Orthorhombic TaNi3AlGa from first principles

TaNi3AlGa was derived from TaNi3Al2 (P4/mmm) by making a 1 + 1 superlattice of Al and Ga (100) planes.

Method
We optimised the atoms and lattice with plane-wave r2SCAN in VASP, keeping the symmetry. For comparison we relaxed it with the machine-learned potential PET-OMat-S.

Computing times, on virtual CPUs of a shared Intel Xeon server
Method | k-points | One run
r2SCAN (VASP) | 12×6×4 | not given
r2SCAN (GPAW) | 12×6×4 | 8.2 min on 8 CPUs
r2SCAN-L (VASP) | 12×6×4 | not given
PET-OMat-S | n/a | under 1 s on 1 CPU
One run is the wall time to compute the 12-atom cell from scratch, at fixed geometry with those k-points, plus any analysis of its bands, orbitals and charges, which differs between methods.

The properties listed below are for a state with no moment on Ni. The density of states is a broadened average over interpolated bands, and can be 20% or more from the value at the Fermi level itself. The k-mesh alone can make changes of about 3% in the density of states, so its trend here is hardly resolved.

Structure
The crystal is orthorhombic, Pmmm (No. 47), with a = 2.911 Å, b = 5.583 Å, c = 9.263 Å. Its sites are Ga 2q (0, 0, 0.341); Al 2r (0, 1/2, 0.345); Ni 2p (1/2, 0.249, 1/2), 4v (1/2, 0.252, 0.194); Ta 1a (0, 0, 0), 1e (0, 1/2, 0).

Properties
Property | Method and value
Formation energy (eV/atom) | r2SCAN gives −0.427, PET-OMat-S gives −0.412
Volume per atom (Å³) | r2SCAN gives 12.55, PET-OMat-S gives 12.85
Bulk modulus (GPa) | PET-OMat-S gives 173
Density of states within 0.4 eV of E_F (states/eV per atom) | r2SCAN gives 0.64

It has no band gap in r2SCAN, and the states at the Fermi level are mainly Ni d and Ta d.

Stability
At 0 K, PET-OMat-S finds no imaginary vibration in a supercell of 24 atoms.